Monoclinic Pb4Ge3S3Se4 from first principles

Pb4Ge3S3Se4 was built from Pb4Sn3S3Se4 (Cm; itself made from PbSe by substitution) by replacing Sn by Ge.

The geometry is from PBEsol (GPAW, 550 eV cutoff) under symmetry constraints. Single-point runs followed with the hybrid HSE06 (VASP). Values from the machine-learned potential MACE-MPA-0 follow a separate relaxation.

Computing times, on virtual CPUs of a shared Intel Xeon server
Method | k-points | One run
PBEsol (GPAW) | 5×5×3 | 3.5 min on 6 CPUs
r2SCAN (VASP) | 5×5×3 | not given
HSE06 (VASP) | 3×3×2 | not given
MACE-MPA-0 | n/a | under 1 s on 1 CPU
One run is the wall time to compute the 14-atom cell from scratch, at fixed geometry with those k-points, plus any analysis of its bands, orbitals and charges, which differs between methods. Semilocal runs correct the energies, forces and stresses of HSE06 (VASP) for a coarse k-mesh, and a single run's time leaves them out.

A machine-learned potential finds that this structure, once disturbed, distorts and gains at least 13 meV per atom. Spin-orbit coupling is left out of the properties listed below, though the crystal holds Pb. The formation energy's elemental references include the S8 molecule. The HSE06 k-mesh is coarse, which can put its gap about 0.1 eV off.

Method | Band gap (eV) | Formation energy (eV/atom) | Volume per atom (Å³) | Harmonic-mean electron mass (m_e)
PBEsol | 0.48 | −0.388 | 24.90 | 0.256
HSE06 | 0.92 | n/a | n/a | n/a
MACE-MPA-0 | n/a | −0.390 | 26.93 | n/a

In PBEsol the gap is direct.

At 0 K, MACE-MPA-0 finds it unstable, with imaginary vibration at the zone centre (down to 113i cm⁻¹).

data_Pb4Ge3S3Se4
_symmetry_space_group_name_H-M 'Cm'
_symmetry_Int_Tables_number 8
_cell_length_a 12.934
_cell_length_b 5.812
_cell_length_c 9.356
_cell_angle_alpha 90
_cell_angle_beta 97.62
_cell_angle_gamma 90
loop_
_atom_site_label
_atom_site_fract_x
_atom_site_fract_y
_atom_site_fract_z
S1 0.4856 0 0.9961
S2 0.9314 0 0.2525
S3 0.3437 0 0.5634
Se1 0.6427 0 0.4315
Se2 0.0895 0 0.7043
Se3 0.7935 0 0.8523
Se4 0.2059 0 0.1114
Ge1 0.9906 0 0.019
Ge2 0.2921 0 0.8733
Ge3 0.1592 0 0.459
Pb1 0.4244 0 0.2864
Pb2 0.8641 0 0.5726
Pb3 0.7092 0 0.1462
Pb4 0.568 0 0.7319